Computed properties of ZrNbO4 (P21/m)

ZrNbO4 was modelled from ZrTiO4 (P21/m; itself made from ZrO2 by substitution) by replacing Ti by Nb.

The geometry is from PBEsol (Quantum ESPRESSO, 45 Ry cutoff) under symmetry constraints.

Computing times, on virtual CPUs of a shared server
Method | k-points | One run
PBEsol (Quantum ESPRESSO) | 5×9×6 | 1.7 min on 8 CPUs
rSCAN (VASP) | 5×9×6 | not given
One run is the wall time to compute the 12-atom cell from scratch, at fixed geometry with those k-points, plus any analysis of its bands, orbitals and charges, which differs between methods.

The cell's proportions changed by 23% as it relaxed.

The crystal is monoclinic (P21/m). Its primitive cell in extended XYZ format, in Å:
12
Lattice="6.3107 0 0.0649 0 3.5406 0 -2.1735 0 5.7344" pbc="T T T"
O 0.27 2.655 5.303
O 0.316 2.655 0.834
O 1.751 0.885 2.007
O 3.867 0.885 0.497
O 4.523 2.655 2.312
O 2.387 2.655 3.792
O 3.821 0.885 4.965
O -0.386 0.885 3.488
Nb 4.77 2.655 0.115
Nb -0.633 0.885 5.684
Zr 0.524 2.655 2.901
Zr 3.614 0.885 2.898

Method | Formation energy (eV/atom) | Volume per atom (Å³)
PBEsol | −2.959 | 10.72

It has no band gap in PBEsol, and the states at the Fermi level are mainly Nb d. The machine-learned potential MACE-MPA-0 has no result, as it relaxes the crystal to another structure.